Computed properties of Hf5S2Se6Te2 (P3m1)

The starting structure is that of HfSe2 (P-3m1), with 1/5 of the Se replaced by Te and 1/5 of the Se replaced by S in one ordered arrangement.

Structure relaxed by r2SCAN+D3(BJ) in the program VASP. Relaxed separately: rev-vdW-DF2 (VASP).

Computing times, on virtual CPUs of a shared Intel Xeon server
Method | k-points | One run
r2SCAN+D3(BJ) (VASP) | 9×9×1 | not given
r2SCAN+D3(BJ) (GPAW) | 9×9×1 | 13 min on 8 CPUs
rev-vdW-DF2 (VASP) | 9×9×1 | not given
LAK (VASP) | 9×9×1 | not given
v2-sregTM (VASP) | 9×9×1 | not given
One run is the wall time to compute the 15-atom cell from scratch, at fixed geometry with those k-points, plus any analysis of its bands, orbitals and charges, which differs between methods.

The formation energy's elemental references include the S8 molecule. The density of states is a broadened average over interpolated bands, and can be 20% or more from the value at the Fermi level itself.

Property | Method and value
Formation energy (eV/atom) | r2SCAN+D3(BJ) gives −1.504, rev-vdW-DF2 gives −1.311
Volume per atom (Å³) | r2SCAN+D3(BJ) gives 25.53, rev-vdW-DF2 gives 25.21
Density of states within 0.4 eV of E_F (states/eV per atom) | r2SCAN+D3(BJ) gives 0.18, rev-vdW-DF2 gives 0.22

It has no band gap in r2SCAN+D3(BJ), and the states at the Fermi level are mainly Hf d.

The crystal is trigonal, P3m1 (No. 156), with a = 3.756 Å, c = 31.346 Å. Its sites are S 1a (0, 0, 0.3516), 1c (2/3, 1/3, 0.2554); Se 1c (2/3, 1/3, 0.0504), 1a (0, 0, 0.5436), 1c (2/3, 1/3, 0.4447), 1c (2/3, 1/3, 0.6424), 1a (0, 0, 0.9515), 1c (2/3, 1/3, 0.8532); Te 1a (0, 0, 0.1538), 1a (0, 0, 0.7455); Hf 1b (1/3, 2/3, 0.0009), 1b (1/3, 2/3, 0.2141), 1b (1/3, 2/3, 0.3947), 1b (1/3, 2/3, 0.5929), 1b (1/3, 2/3, 0.8052).